Relaxed structures: Li2LaAlO4

In Li2LaAlO4, every La atom was replaced by Sc, Y or Lu. Each began in the structure of Li2LaAlO4, and the atoms and the lattice relaxed within its symmetry.

Li2LaAlO4 (I-42m), relaxed in PBEsol (VASP):
{"group": "I-42m", "cell": {"a": 5.19, "c": 6.583}, "sites": [["Al", "2b", 0, 0, 0.5], ["La", "2a", 0, 0, 0], ["Li", "4d", 0, 0.5, 0.25], ["O", "8i", 0.2007, 0.2007, 0.3478]]}

Li2LaAlO4 (I-42m), relaxed in LDA (GPAW):
{"group": "I-42m", "cell": {"a": 5.169, "c": 6.506}, "sites": [["Al", "2b", 0, 0, 0.5], ["La", "2a", 0, 0, 0], ["Li", "4d", 0, 0.5, 0.25], ["O", "8i", 0.2002, 0.2002, 0.3461]]}

Li2ScAlO4 (I-42m), relaxed in PBEsol (VASP):
{"group": "I-42m", "cell": {"a": 4.532, "c": 8.496}, "sites": [["Al", "2b", 0, 0, 0.5], ["Li", "4d", 0, 0.5, 0.25], ["O", "8i", 0.231, 0.231, 0.3829], ["Sc", "2a", 0, 0, 0]]}

Li2ScAlO4 (I-42m), relaxed in LDA (GPAW):
{"group": "I-42m", "cell": {"a": 4.502, "c": 8.377}, "sites": [["Al", "2b", 0, 0, 0.5], ["Li", "4d", 0, 0.5, 0.25], ["O", "8i", 0.2323, 0.2323, 0.3828], ["Sc", "2a", 0, 0, 0]]}

Li2YAlO4 (I-42m), relaxed in PBEsol (VASP):
{"group": "I-42m", "cell": {"a": 5.041, "c": 6.379}, "sites": [["Al", "2b", 0, 0, 0.5], ["Li", "4d", 0, 0.5, 0.25], ["O", "8i", 0.2118, 0.2118, 0.3525], ["Y", "2a", 0, 0, 0]]}

Li2YAlO4 (I-42m), relaxed in LDA (GPAW):
{"group": "I-42m", "cell": {"a": 5.015, "c": 6.269}, "sites": [["Al", "2b", 0, 0, 0.5], ["Li", "4d", 0, 0.5, 0.25], ["O", "8i", 0.212, 0.212, 0.3509], ["Y", "2a", 0, 0, 0]]}

Li2LuAlO4 (I-42m), relaxed in PBEsol (VASP):
{"group": "I-42m", "cell": {"a": 4.979, "c": 6.468}, "sites": [["Al", "2b", 0, 0, 0.5], ["Li", "4d", 0, 0.5, 0.25], ["Lu", "2a", 0, 0, 0], ["O", "8i", 0.2168, 0.2168, 0.3584]]}

Li2LuAlO4 (I-42m), relaxed in LDA (GPAW):
{"group": "I-42m", "cell": {"a": 4.955, "c": 6.343}, "sites": [["Al", "2b", 0, 0, 0.5], ["Li", "4d", 0, 0.5, 0.25], ["Lu", "2a", 0, 0, 0], ["O", "8i", 0.2172, 0.2172, 0.3569]]}

Li2YAlO4 (I-42m), held on the lattice of Li2LaAlO4, relaxed in r2SCAN (VASP):
{"group": "I-42m", "cell": {"a": 5.187, "c": 6.66}, "sites": [["Al", "2b", 0, 0, 0.5], ["Li", "4d", 0, 0.5, 0.25], ["O", "8i", 0.2106, 0.2106, 0.3612], ["Y", "2a", 0, 0, 0]]}

Li2YAlO4 (I-42m), held on the lattice of Li2LaAlO4, relaxed in PBEsol (VASP):
{"group": "I-42m", "cell": {"a": 5.19, "c": 6.583}, "sites": [["Al", "2b", 0, 0, 0.5], ["Li", "4d", 0, 0.5, 0.25], ["O", "8i", 0.2124, 0.2124, 0.3606], ["Y", "2a", 0, 0, 0]]}

Li2YAlO4 (I-42m), held on the lattice of Li2LaAlO4, relaxed in LDA (GPAW):
{"group": "I-42m", "cell": {"a": 5.168, "c": 6.506}, "sites": [["Al", "2b", 0, 0, 0.5], ["Li", "4d", 0, 0.5, 0.25], ["O", "8i", 0.2127, 0.2127, 0.3599], ["Y", "2a", 0, 0, 0]]}
